Relaxed structures: C8H18N2O4

Hydrostatic pressure was applied to C8H18N2O4. The atoms and the lattice relaxed at each pressure.

C8H18N2O4 (C2/m), relaxed in vdW-DF (SIESTA):
{"group": "C2/m", "cell": {"a": 13.314, "b": 7.236, "c": 5.924, "beta": 103.59}, "sites": [["C", "4i", 0.1586, 0, 0.0215], ["C", "4i", 0.2464, 0, 0.89], ["C", "8j", 0.0474, 0.3275, 0.4459], ["H", "4i", 0.0808, 0, 0.8984], ["H", "4i", 0.1379, 0.5, 0.7055], ["H", "4i", 0.1774, 0.5, 0.4406], ["H", "8j", 0.0232, 0.3268, 0.2516], ["H", "8j", 0.0979, 0.2053, 0.5073], ["H", "8j", 0.166, 0.1254, 0.1348], ["N", "4i", 0.1109, 0.5, 0.518], ["O", "4i", 0.1592, 0.5, 0.9901], ["O", "4i", 0.2209, 0, 0.6653]]}

C8H18N2O4 (C2/m), at 1 GPa, relaxed in r2SCAN+D3(BJ) (our DFT code):
{"group": "C2/m", "cell": {"a": 13.299, "b": 6.562, "c": 5.653, "beta": 102.41}, "sites": [["C", "4i", 0.1692, 0, 0.0548], ["C", "4i", 0.2493, 0.5, 0.0946], ["C", "8j", 0.0452, 0.3136, 0.4388], ["H", "4i", 0.092, 0, 0.9409], ["H", "4i", 0.1343, 0.5, 0.6994], ["H", "4i", 0.1725, 0.5, 0.4266], ["H", "8j", 0.0196, 0.313, 0.2421], ["H", "8j", 0.0948, 0.1828, 0.4974], ["H", "8j", 0.1789, 0.1338, 0.1711], ["N", "4i", 0.1075, 0.5, 0.5073], ["O", "4i", 0.156, 0.5, 0.9849], ["O", "4i", 0.223, 0, 0.6774]]}

C8H18N2O4 (C2/m), at 1 GPa, relaxed in rVV10 (our DFT code):
{"group": "C2/m", "cell": {"a": 13.289, "b": 6.579, "c": 5.749, "beta": 102.68}, "sites": [["C", "4i", 0.1633, 0, 0.0479], ["C", "4i", 0.2469, 0, 0.9046], ["C", "8j", 0.0453, 0.3119, 0.4388], ["H", "4i", 0.086, 0, 0.9317], ["H", "4i", 0.1364, 0.5, 0.6957], ["H", "4i", 0.1735, 0.5, 0.425], ["H", "8j", 0.0188, 0.311, 0.2438], ["H", "8j", 0.0956, 0.1811, 0.4971], ["H", "8j", 0.172, 0.1348, 0.1626], ["N", "4i", 0.1083, 0.5, 0.5058], ["O", "4i", 0.159, 0.5, 0.9826], ["O", "4i", 0.2204, 0, 0.6773]]}

C8H18N2O4 (C2/m), at 1 GPa, relaxed in HSE06+D3(BJ) (our DFT code):
{"group": "C2/m", "cell": {"a": 13.077, "b": 6.775, "c": 5.716, "beta": 102.59}, "sites": [["C", "4i", 0.1603, 0, 0.0353], ["C", "4i", 0.2459, 0, 0.8961], ["C", "8j", 0.0471, 0.3205, 0.4439], ["H", "4i", 0.0831, 0, 0.9169], ["H", "4i", 0.1366, 0.5, 0.7037], ["H", "4i", 0.1761, 0.5, 0.4361], ["H", "8j", 0.0234, 0.3195, 0.2488], ["H", "8j", 0.0967, 0.1932, 0.5041], ["H", "8j", 0.1683, 0.1299, 0.1497], ["N", "4i", 0.1097, 0.5, 0.5145], ["O", "4i", 0.1607, 0.5, 0.9891], ["O", "4i", 0.2203, 0, 0.6711]]}

C8H18N2O4 (C2/m), at 1 GPa, relaxed in vdW-DF (SIESTA):
{"group": "C2/m", "cell": {"a": 13.35, "b": 6.911, "c": 5.845, "beta": 103.3}, "sites": [["C", "4i", 0.1624, 0, 0.0355], ["C", "4i", 0.2482, 0, 0.8973], ["C", "8j", 0.0464, 0.3196, 0.442], ["H", "4i", 0.0842, 0, 0.9147], ["H", "4i", 0.1367, 0.5, 0.7023], ["H", "4i", 0.1759, 0.5, 0.4339], ["H", "8j", 0.0205, 0.3191, 0.2458], ["H", "8j", 0.0971, 0.1922, 0.5021], ["H", "8j", 0.1708, 0.131, 0.1502], ["N", "4i", 0.1097, 0.5, 0.5124], ["O", "4i", 0.1572, 0.5, 0.9859], ["O", "4i", 0.2218, 0, 0.6703]]}

C8H18N2O4 (C2/m), at 2 GPa, relaxed in r2SCAN+D3(BJ) (our DFT code):
{"group": "C2/m", "cell": {"a": 13.262, "b": 6.382, "c": 5.595, "beta": 102.43}, "sites": [["C", "4i", 0.1701, 0, 0.0641], ["C", "4i", 0.2493, 0.5, 0.0893], ["C", "8j", 0.0443, 0.3086, 0.4351], ["H", "4i", 0.0923, 0, 0.9513], ["H", "4i", 0.1343, 0.5, 0.6958], ["H", "4i", 0.1719, 0.5, 0.4198], ["H", "8j", 0.0166, 0.308, 0.2368], ["H", "8j", 0.0944, 0.1746, 0.4923], ["H", "8j", 0.1807, 0.1373, 0.1818], ["N", "4i", 0.107, 0.5, 0.5016], ["O", "4i", 0.1554, 0.5, 0.981], ["O", "4i", 0.2223, 0, 0.6806]]}

C8H18N2O4 (C2/m), at 2 GPa, relaxed in rVV10 (our DFT code):
{"group": "C2/m", "cell": {"a": 13.26, "b": 6.409, "c": 5.688, "beta": 102.89}, "sites": [["C", "4i", 0.1643, 0, 0.0566], ["C", "4i", 0.247, 0, 0.9101], ["C", "8j", 0.044, 0.3072, 0.4342], ["H", "4i", 0.0863, 0, 0.9406], ["H", "4i", 0.1366, 0.5, 0.6905], ["H", "4i", 0.1723, 0.5, 0.4162], ["H", "8j", 0.0145, 0.3063, 0.2378], ["H", "8j", 0.095, 0.1733, 0.4905], ["H", "8j", 0.1738, 0.1381, 0.1726], ["N", "4i", 0.1075, 0.5, 0.4985], ["O", "4i", 0.1583, 0.5, 0.9774], ["O", "4i", 0.2199, 0, 0.6805]]}

C8H18N2O4 (C2/m), at 2 GPa, relaxed in HSE06+D3(BJ) (our DFT code):
{"group": "C2/m", "cell": {"a": 13.075, "b": 6.543, "c": 5.656, "beta": 102.7}, "sites": [["C", "4i", 0.1619, 0, 0.0446], ["C", "4i", 0.2465, 0, 0.9022], ["C", "8j", 0.0457, 0.3144, 0.4392], ["H", "4i", 0.0842, 0, 0.9264], ["H", "4i", 0.1365, 0.5, 0.6985], ["H", "4i", 0.1748, 0.5, 0.4274], ["H", "8j", 0.0192, 0.3136, 0.2426], ["H", "8j", 0.0959, 0.183, 0.4974], ["H", "8j", 0.1705, 0.1344, 0.1602], ["N", "4i", 0.1088, 0.5, 0.5073], ["O", "4i", 0.1597, 0.5, 0.9835], ["O", "4i", 0.2205, 0, 0.675]]}

C8H18N2O4 (C2/m), at 2 GPa, relaxed in vdW-DF (SIESTA):
{"group": "C2/m", "cell": {"a": 13.364, "b": 6.694, "c": 5.774, "beta": 103.29}, "sites": [["C", "4i", 0.1645, 0, 0.0457], ["C", "4i", 0.249, 0, 0.9029], ["C", "8j", 0.0452, 0.3139, 0.4379], ["H", "4i", 0.0859, 0, 0.9258], ["H", "4i", 0.1363, 0.5, 0.6985], ["H", "4i", 0.1745, 0.5, 0.4265], ["H", "8j", 0.0172, 0.3134, 0.2399], ["H", "8j", 0.0963, 0.1829, 0.4966], ["H", "8j", 0.1738, 0.1349, 0.1619], ["N", "4i", 0.1087, 0.5, 0.5063], ["O", "4i", 0.1562, 0.5, 0.9816], ["O", "4i", 0.2219, 0, 0.6734]]}

C8H18N2O4 (C2/m), at 4 GPa, relaxed in r2SCAN+D3(BJ) (our DFT code):
{"group": "C2/m", "cell": {"a": 13.178, "b": 6.154, "c": 5.505, "beta": 102.69}, "sites": [["C", "4i", 0.1709, 0, 0.0764], ["C", "4i", 0.2498, 0.5, 0.0824], ["C", "8j", 0.0428, 0.3021, 0.4289], ["H", "4i", 0.0919, 0, 0.9643], ["H", "4i", 0.1347, 0.5, 0.6899], ["H", "4i", 0.171, 0.5, 0.409], ["H", "8j", 0.0113, 0.3015, 0.2286], ["H", "8j", 0.0937, 0.1638, 0.4838], ["H", "8j", 0.1827, 0.142, 0.1961], ["N", "4i", 0.1062, 0.5, 0.4924], ["O", "4i", 0.1548, 0.5, 0.9753], ["O", "4i", 0.2206, 0, 0.684]]}

C8H18N2O4 (C2/m), at 4 GPa, relaxed in rVV10 (our DFT code):
{"group": "C2/m", "cell": {"a": 13.203, "b": 6.189, "c": 5.586, "beta": 103.3}, "sites": [["C", "4i", 0.1657, 0, 0.0685], ["C", "4i", 0.247, 0, 0.9166], ["C", "8j", 0.042, 0.3009, 0.4273], ["H", "4i", 0.0866, 0, 0.9529], ["H", "4i", 0.1369, 0.5, 0.6837], ["H", "4i", 0.1706, 0.5, 0.4037], ["H", "8j", 0.0082, 0.3, 0.2286], ["H", "8j", 0.0938, 0.1631, 0.4809], ["H", "8j", 0.1766, 0.1426, 0.1871], ["N", "4i", 0.1062, 0.5, 0.488], ["O", "4i", 0.1573, 0.5, 0.9712], ["O", "4i", 0.2187, 0, 0.6829]]}

C8H18N2O4 (C2/m), at 4 GPa, relaxed in HSE06+D3(BJ) (our DFT code):
{"group": "C2/m", "cell": {"a": 13.051, "b": 6.252, "c": 5.551, "beta": 102.98}, "sites": [["C", "4i", 0.1642, 0, 0.0587], ["C", "4i", 0.2471, 0, 0.9104], ["C", "8j", 0.0436, 0.3062, 0.4318], ["H", "4i", 0.0856, 0, 0.941], ["H", "4i", 0.1364, 0.5, 0.6912], ["H", "4i", 0.1728, 0.5, 0.4142], ["H", "8j", 0.0126, 0.3055, 0.2326], ["H", "8j", 0.0947, 0.1695, 0.487], ["H", "8j", 0.1742, 0.1402, 0.1766], ["N", "4i", 0.1073, 0.5, 0.4962], ["O", "4i", 0.1582, 0.5, 0.9763], ["O", "4i", 0.22, 0, 0.679]]}

C8H18N2O4 (C2/m), at 4 GPa, relaxed in vdW-DF (SIESTA):
{"group": "C2/m", "cell": {"a": 13.346, "b": 6.402, "c": 5.662, "beta": 103.17}, "sites": [["C", "4i", 0.1678, 0, 0.062], ["C", "4i", 0.2499, 0.5, 0.089], ["C", "8j", 0.0438, 0.3059, 0.4323], ["H", "4i", 0.0884, 0, 0.9444], ["H", "4i", 0.1354, 0.5, 0.6942], ["H", "4i", 0.1731, 0.5, 0.417], ["H", "8j", 0.0131, 0.3051, 0.2316], ["H", "8j", 0.0954, 0.1698, 0.4896], ["H", "8j", 0.1786, 0.1404, 0.1806], ["N", "4i", 0.1074, 0.5, 0.4981], ["O", "4i", 0.1544, 0.5, 0.9766], ["O", "4i", 0.2216, 0, 0.6778]]}
